Mn2BiGaO5 (P63/mmc)

The starting structure is that of Zn2InGaO5 (P63/mmc), with Zn replaced by Mn, and In replaced by Bi.

Method
VASP relaxed the atoms and the lattice in PBE+U, with PBE PAW potentials (O, Mn_pv, Ga_d, Bi), a 520 eV cutoff, Gaussian smearing of 0.05 eV, U = 3.9 eV on Mn d and 7×7×1 k-points along the computed cell's own vectors. r2SCAN was run once at that geometry, with no U, from the same starting spins. The spins are collinear and spin–orbit coupling is left out, so no moment has an orbital part. An atom's moment is the part within a sphere round it, so the atoms' moments needn't add up to the cell's. In a test, such moments on V to Ni lay typically 0.2 to 0.4 μB from measured ordered moments. In a test, a search of spin orders like the one below ended with antiparallel spins for three in four known antiferromagnets, and with parallel ones for seven in eight ferromagnets.

Computing times, on virtual CPUs of a shared Intel Xeon server
Method | k-points | Work | Runs | Total CPU time
PBE+U (VASP) | 7×7×1 | 1 cell of 18 atoms, relaxed | 6 | 27 min
r2SCAN (VASP) | 7×7×1 | 1 cell of 18 atoms, fixed geometry | 1 | 14 min
A total includes any relaxation, mostly from another method's geometry, and further runs for band edges, spin states, other properties or references, whose cells and meshes can differ.

The PBE+U formation energy is against the pure elements, each relaxed by the same method but with no U on Mn. It includes the fitted corrections of Wang et al. (2021) that the Materials Project uses: −0.687 eV for each O and −1.668 eV for each Mn. In a test on known compounds, such values lay typically 0.05 eV per atom from measured enthalpies, and over 0.18 in one case of ten. It doesn't show whether the crystal is stable against other compounds.

Results
Net spin moment of the 18-atom cell: PBE+U gives 0.00 μB, r2SCAN gives 0.00 μB
Formation energy: PBE+U gives −1.929 eV/atom
Volume: PBE+U gives 14.19 Å³ per atom

In PBE+U the state given has antiparallel spins that cancel, and a gap at the computed k-points. Its spins started with sizes of 5 μB on Mn. The crystal was first relaxed from a start with parallel spins, and two other patterns of signs were then tried at that geometry. The lower lay 6 meV per atom of Mn below the first state, so it was relaxed in its turn and is the one given. The first had parallel spins, with a net moment of 20.00 μB for this cell. So small a difference leaves the true order open. The relaxation kept the symmetry of the atoms and their starting spins. Any distortions of under 0.02 Å were then averaged out.

Structure
The crystal is hexagonal (P63/mmc). Its 18-atom cell in POSCAR format:
Mn2BiGaO5
1.0
3.5875 0 0
-1.7938 3.1069 0
0 0 22.9207
O Mn Ga Bi
10 4 2 2
Direct
0.3333 0.6667 0.5535
0 0 0.6665
0.3333 0.6667 0.75
0 0 0.8335
0.3333 0.6667 0.9465
0.6667 0.3333 0.0535
0 0 0.1665
0.6667 0.3333 0.25
0 0 0.3335
0.6667 0.3333 0.4465
0.3333 0.6667 0.6437
0.3333 0.6667 0.8563
0.6667 0.3333 0.1437
0.6667 0.3333 0.3563
0 0 0.75
0 0 0.25
0 0 0.5
0 0 0

Spin moments in μB, in the same order of atoms:
PBE+U: 0.01 0.06 0.00 −0.06 −0.01 0.01 0.06 0.00 −0.06 −0.01 4.60 −4.60 4.60 −4.60 0.00 0.00 0.00 0.00
r2SCAN: 0.02 0.10 0.00 −0.10 −0.02 0.02 0.10 0.00 −0.10 −0.02 4.50 −4.50 4.50 −4.50 0.00 0.00 0.00 0.00